Monoclinic Cu6S2HCl from first principles

Cu6S2HCl was built from Li6S2HI (C2; itself made from Ag3SI by substitution) by replacing I by Cl, then replacing Li by Cu.

We optimised the atoms and lattice with plane-wave PBEsol in GPAW, keeping the symmetry. For comparison we relaxed it with the machine-learned potential PET-OMat-S.

Computing times, on virtual CPUs of a shared server
Method | k-points | One run
PBEsol (GPAW) | 6×6×3 | 2 min on 2 CPUs
PET-OMat-S | n/a | under 1 s on 1 CPU
One run is the wall time to compute the 10-atom cell from scratch, at fixed geometry with those k-points, plus any analysis of its bands, orbitals and charges, which differs between methods.

An atom moved by 1.0 Å as the cell relaxed, so its bonds may not be those that it was built with. A machine-learned potential finds that this structure, once disturbed, distorts and gains at least 5 meV per atom. In a related crystal, the harmonic-mean hole mass still moved on a denser k-mesh. The formation energy's elemental references include the S8 molecule. In PBEsol, the valence edge lies off the points of symmetry and was only roughly located, which at times puts the hole mass 10% or more off.

The crystal is monoclinic (C2). Its primitive cell in fractional coordinates:
a, b, c = 4.284, 4.284, 7.694 Å; α, β, γ = 85.75°, 85.75°, 80.18°
H 0.4292 0.5708 0.5
Cu 0.2086 0.4593 0.315
Cu 0.8792 0.1208 0
Cu 0.5407 0.7914 0.685
Cu 0.1614 0.433 0.6663
Cu 0.7279 0.2721 0.5
Cu 0.567 0.8386 0.3337
S 0.9872 0.9739 0.7339
S 0.0261 0.0128 0.2661
Cl 0.4728 0.5272 0

Property | PBEsol | PET-OMat-S
Band gap (eV) | 0.37 | n/a
Formation energy (eV/atom) | −0.132 | −0.134
Volume per atom (Å³) | 13.85 | 14.37
Bulk modulus (GPa) | n/a | 82
Harmonic-mean hole mass (m_e) | 1.00 | n/a

In PBEsol the gap is indirect; the valence edge is mainly Cu d; the conduction edge is mainly Cu d and Cu s.

At 0 K, PET-OMat-S finds it unstable, with imaginary vibration in a supercell of 40 atoms (down to 42i cm⁻¹).